Relaxed structures: Ba2HfSe4

In Ba2HfSe4, every Ba atom was replaced by Ca or Sr. Each began in the structure of Ba2HfSe4, and the atoms and the lattice relaxed within its symmetry.

Ba2HfSe4 (I4/mmm), relaxed in WC (GPAW):
{"group": "I4/mmm", "cell": {"a": 5.117, "c": 16.223}, "sites": [["Ba", "4e", 0, 0, 0.3591], ["Hf", "2a", 0, 0, 0], ["Se", "4c", 0, 0.5, 0], ["Se", "4e", 0, 0, 0.1646]]}

Ba2HfSe4 (I4/mmm), relaxed in OFR2 (VASP):
{"group": "I4/mmm", "cell": {"a": 5.108, "c": 16.192}, "sites": [["Ba", "4e", 0, 0, 0.3588], ["Hf", "2a", 0, 0, 0], ["Se", "4c", 0, 0.5, 0], ["Se", "4e", 0, 0, 0.1647]]}

Ca2HfSe4 (I4/mmm), unstable to distortion according to a learned potential, relaxed in OFR2 (VASP):
{"group": "I4/mmm", "cell": {"a": 5.069, "c": 14.785}, "sites": [["Ca", "4e", 0, 0, 0.3631], ["Hf", "2a", 0, 0, 0], ["Se", "4c", 0, 0.5, 0], ["Se", "4e", 0, 0, 0.1766]]}

Sr2HfSe4 (I4/mmm), unstable to distortion according to a learned potential, relaxed in WC (GPAW):
{"group": "I4/mmm", "cell": {"a": 5.082, "c": 15.56}, "sites": [["Hf", "2a", 0, 0, 0], ["Se", "4c", 0, 0.5, 0], ["Se", "4e", 0, 0, 0.1702], ["Sr", "4e", 0, 0, 0.3604]]}

Sr2HfSe4 (I4/mmm), unstable to distortion according to a learned potential, relaxed in OFR2 (VASP):
{"group": "I4/mmm", "cell": {"a": 5.074, "c": 15.578}, "sites": [["Hf", "2a", 0, 0, 0], ["Se", "4c", 0, 0.5, 0], ["Se", "4e", 0, 0, 0.1698], ["Sr", "4e", 0, 0, 0.36]]}

Sr2HfSe4 (I4/mmm), held on the lattice of Ba2HfSe4, relaxed in OFR2 (VASP):
{"group": "I4/mmm", "cell": {"a": 5.109, "c": 16.19}, "sites": [["Hf", "2a", 0, 0, 0], ["Se", "4c", 0, 0.5, 0], ["Se", "4e", 0, 0, 0.1669], ["Sr", "4e", 0, 0, 0.3576]]}
